Relaxed structures: CsCl

In CsCl, a fraction x of the Cl atoms was replaced by Br. Every composition used one cell of 12 atoms with 6 of these sites, and the atoms and the lattice relaxed.

CsCl (P63/mmc), relaxed in r2SCAN (our DFT code):
{"group": "P6_3/mmc", "cell": {"a": 4.819, "c": 8.517}, "sites": [["Cl", "2d", "1/3", "2/3", 0.75], ["Cs", "2a", 0, 0, 0]]}

CsCl (P63/mmc), relaxed in mBEEF (VASP):
{"group": "P6_3/mmc", "cell": {"a": 4.868, "c": 8.604}, "sites": [["Cl", "2c", "1/3", "2/3", 0.25], ["Cs", "2a", 0, 0, 0]]}

CsCl (P63/mmc), relaxed in r2SCAN+D4 (our DFT code):
{"group": "P6_3/mmc", "cell": {"a": 4.795, "c": 8.496}, "sites": [["Cl", "2c", "1/3", "2/3", 0.25], ["Cs", "2a", 0, 0, 0]]}

Cs3BrCl2 (Cmcm), relaxed in PBEsol (our DFT code):
{"group": "Cmcm", "cell": {"a": 14.488, "b": 8.329, "c": 8.483}, "sites": [["Br", "4c", 0, 0.3394, 0.75], ["Cl", "8g", 0.1648, 0.1681, 0.25], ["Cs", "4a", 0, 0, 0], ["Cs", "8e", 0.1748, 0.5, 0]]}

Cs3Br2Cl (Cmcm), relaxed in PBEsol (our DFT code):
{"group": "Cmcm", "cell": {"a": 14.693, "b": 8.451, "c": 8.603}, "sites": [["Br", "8g", 0.169, 0.1639, 0.25], ["Cl", "4c", 0, 0.3308, 0.75], ["Cs", "4a", 0, 0, 0], ["Cs", "8e", 0.1587, 0.5, 0]]}

Cs3Br2Cl (Cmcm), relaxed in mBEEF (VASP):
{"group": "Cmcm", "cell": {"a": 15.062, "b": 8.674, "c": 8.844}, "sites": [["Br", "8g", 0.1686, 0.1644, 0.25], ["Cl", "4c", 0, 0.3312, 0.75], ["Cs", "4a", 0, 0, 0], ["Cs", "8e", 0.1591, 0.5, 0]]}

Cs3Br2Cl (Cmcm), relaxed in r2SCAN+D4 (our DFT code):
{"group": "Cmcm", "cell": {"a": 14.855, "b": 8.539, "c": 8.724}, "sites": [["Br", "8g", 0.1694, 0.1635, 0.25], ["Cl", "4c", 0, 0.3299, 0.75], ["Cs", "4a", 0, 0, 0], ["Cs", "8e", 0.1582, 0.5, 0]]}

Cs6Br5Cl (P-62m), relaxed in PBEsol (our DFT code):
{"group": "P-62m", "cell": {"a": 8.523, "c": 8.669}, "sites": [["Br", "2d", "1/3", "2/3", 0.5], ["Br", "3f", 0, 0.6622, 0], ["Cl", "1b", 0, 0, 0.5], ["Cs", "6i", 0, 0.3253, 0.2533]]}

CsBr (P63/mmc), relaxed in r2SCAN (our DFT code):
{"group": "P6_3/mmc", "cell": {"a": 5.039, "c": 8.88}, "sites": [["Br", "2c", "1/3", "2/3", 0.25], ["Cs", "2a", 0, 0, 0]]}

CsBr (P63/mmc), relaxed in mBEEF (VASP):
{"group": "P6_3/mmc", "cell": {"a": 5.084, "c": 8.973}, "sites": [["Br", "2c", "1/3", "2/3", 0.25], ["Cs", "2a", 0, 0, 0]]}
